Crystal record: LaPb2 (I41/amd)

LaPb2 was built from YSi2 (I41/amd) by replacing Y by La, then replacing Si by Pb.

Method
Our DFT code relaxed the cell in r2SCAN, with our DFT code's soft PAW datasets, plane waves to 500 eV, Gaussian smearing of 0.1 eV. A copy was also relaxed with the hybrid HSE06 (our DFT code), PBEsol (our DFT code) and the machine-learned potential MACE-MPA-0.

Computing times, on virtual CPUs of a shared AMD EPYC server
Method | k-points | One run
r2SCAN (our DFT code) | 7×7×7 | 40 s on 1 CPU
r2SCAN (VASP) | 7×7×7 | not given
PBEsol (our DFT code) | 7×7×7 | 32 s on 1 CPU
r2SCAN+rVV10 (our DFT code) | 7×7×7 | 31 s on 1 CPU
HSE06 (our DFT code) | 6×6×6 | 41 s on 6 CPUs
MACE-MPA-0 | n/a | under 1 s on 1 CPU
One run is the wall time to compute the 6-atom cell from scratch, at fixed geometry with those k-points, plus any analysis of its bands, orbitals and charges, which differs between methods.

The cell's proportions changed by 39% as it relaxed. A machine-learned potential finds that this structure, once disturbed, distorts and gains at least 89 meV per atom. HSE06 tends to make a metal's bands too wide and its moments too large, so a GGA is often nearer to measurement. The density of states is a broadened average over interpolated bands, and can be 20% or more from the value at the Fermi level itself.

Structure
The crystal is tetragonal (I41/amd). Its primitive cell in POSCAR format:
LaPb2
1.0
-4.5014 0 0
0 4.5014 0
2.2507 -2.2507 -10.0098
Pb La
4 2
Direct
0.0759 0.0759 0.1519
0.6741 0.1741 0.3481
0.8259 0.3259 0.6519
0.9241 0.9241 0.8481
0.25 0.75 0.5
0.5 0.5 0

Stability
At 0 K, PBEsol finds a vibration that is very soft or unstable.

Properties
Property | Method and value
Formation energy (eV/atom) | r2SCAN gives −0.489, HSE06 gives −0.461, PBEsol gives −0.350, MACE-MPA-0 gives −0.293
Volume per atom (Å³) | r2SCAN gives 33.80, HSE06 gives 33.51, PBEsol gives 32.58, MACE-MPA-0 gives 34.06
Density of states at E_F (states/eV per atom) | r2SCAN gives 0.53, HSE06 gives 0.43, PBEsol gives 0.57
Highest phonon at Γ (cm⁻¹) | r2SCAN gives 125, HSE06 gives 130, PBEsol gives 129, MACE-MPA-0 gives 118

It has no band gap in r2SCAN, and the states at the Fermi level are mainly La d and Pb p. It has none in HSE06 either. GAM in the program VASP disagrees on the density of states at E_F, giving 1.10 states/eV per atom.